Relaxed structures: ScGaAl2N4

In ScGaAl2N4, a fraction x of the Al atoms was replaced by In. Every composition used one cell of 8 atoms with 2 of these sites, and the atoms and the lattice relaxed.

ScGaAl2N4 (Pm), relaxed in r2SCAN (our DFT code):
{"group": "Pm", "cell": {"a": 5.106, "b": 3.221, "c": 5.63, "beta": 90.48}, "sites": [["Al", "1b", 0.5035, 0.5, 0.8263], ["Al", "1b", 0.9972, 0.5, 0.5029], ["Ga", "1a", 0.5005, 0, 0.3396], ["N", "1a", 0.4094, 0, 0.9931], ["N", "1a", 0.884, 0, 0.3555], ["N", "1b", 0.3713, 0.5, 0.5058], ["N", "1b", 0.8699, 0.5, 0.8107], ["Sc", "1a", 0.9914, 0, 0.9995]]}

ScGaAl2N4 (Pm), relaxed in TM (VASP):
{"group": "Pm", "cell": {"a": 5.099, "b": 3.225, "c": 5.647, "beta": 90.56}, "sites": [["Al", "1b", 0.5028, 0.5, 0.8265], ["Al", "1b", 0.9973, 0.5, 0.5021], ["Ga", "1a", 0.5003, 0, 0.3413], ["N", "1a", 0.4108, 0, 0.9927], ["N", "1a", 0.8855, 0, 0.3559], ["N", "1b", 0.3709, 0.5, 0.5072], ["N", "1b", 0.8695, 0.5, 0.8085], ["Sc", "1a", 0.9901, 0, 0.9991]]}

ScGaAl2N4 (Pm), relaxed in optB88-vdW (CP2K):
{"group": "Pm", "cell": {"a": 5.158, "b": 3.241, "c": 5.664, "beta": 90.47}, "sites": [["Al", "1b", 0.5043, 0.5, 0.8271], ["Al", "1b", 0.9978, 0.5, 0.503], ["Ga", "1a", 0.4998, 0, 0.3399], ["N", "1a", 0.4072, 0, 0.9907], ["N", "1a", 0.8863, 0, 0.3541], ["N", "1b", 0.3694, 0.5, 0.5088], ["N", "1b", 0.8693, 0.5, 0.8111], ["Sc", "1a", 0.9932, 0, 0.9986]]}

ScGaAlInN4 (Pm), relaxed in r2SCAN (our DFT code):
{"group": "Pm", "cell": {"a": 5.422, "b": 3.325, "c": 5.722, "beta": 90.18}, "sites": [["Al", "1b", 0.5062, 0.5, 0.8357], ["Ga", "1a", 0.5048, 0, 0.3311], ["In", "1b", 0.005, 0.5, 0.5035], ["N", "1a", 0.3967, 0, 0.9911], ["N", "1a", 0.8604, 0, 0.326], ["N", "1b", 0.4051, 0.5, 0.5071], ["N", "1b", 0.8519, 0.5, 0.842], ["Sc", "1a", 0.9972, 0, 0.9969]]}

ScGaAlInN4 (Pm), relaxed in optB88-vdW (CP2K):
{"group": "Pm", "cell": {"a": 5.485, "b": 3.352, "c": 5.772, "beta": 90.2}, "sites": [["Al", "1b", 0.5065, 0.5, 0.8369], ["Ga", "1a", 0.5036, 0, 0.3316], ["In", "1b", 0.0059, 0.5, 0.5038], ["N", "1a", 0.3944, 0, 0.9886], ["N", "1a", 0.8611, 0, 0.3222], ["N", "1b", 0.4061, 0.5, 0.5101], ["N", "1b", 0.8508, 0.5, 0.8447], ["Sc", "1a", 0.9987, 0, 0.9953]]}

ScGaIn2N4 (Pm), relaxed in r2SCAN (our DFT code):
{"group": "Pm", "cell": {"a": 5.523, "b": 3.44, "c": 5.964, "beta": 90.36}, "sites": [["Ga", "1a", 0.5037, 0, 0.6681], ["In", "1b", 0.5011, 0.5, 0.1647], ["In", "1b", 0.9994, 0.5, 0.5074], ["N", "1a", 0.3796, 0, 0.9756], ["N", "1a", 0.8555, 0, 0.6732], ["N", "1b", 0.3957, 0.5, 0.5189], ["N", "1b", 0.8933, 0.5, 0.1626], ["Sc", "1a", 0.9989, 0, 0.9962]]}

ScGaIn2N4 (Pm), relaxed in PBEsol (our DFT code):
{"group": "Pm", "cell": {"a": 5.515, "b": 3.429, "c": 5.943, "beta": 90.4}, "sites": [["Ga", "1a", 0.5036, 0, 0.6675], ["In", "1b", 0, 0.5, 0.5078], ["In", "1b", 0.5013, 0.5, 0.1643], ["N", "1a", 0.3783, 0, 0.9754], ["N", "1a", 0.8559, 0, 0.6741], ["N", "1b", 0.3956, 0.5, 0.5182], ["N", "1b", 0.8933, 0.5, 0.1625], ["Sc", "1a", 0.9992, 0, 0.9969]]}

ScGaIn2N4 (Pm), relaxed in optB88-vdW (CP2K):
{"group": "Pm", "cell": {"a": 5.608, "b": 3.476, "c": 6.022, "beta": 90.31}, "sites": [["Ga", "1a", 0.5027, 0, 0.6665], ["In", "1b", 0.0002, 0.5, 0.5087], ["In", "1b", 0.5028, 0.5, 0.1625], ["N", "1a", 0.3753, 0, 0.9747], ["N", "1a", 0.8555, 0, 0.6781], ["N", "1b", 0.3955, 0.5, 0.5171], ["N", "1b", 0.895, 0.5, 0.1612], ["Sc", "1a", 0.0001, 0, 0.9979]]}
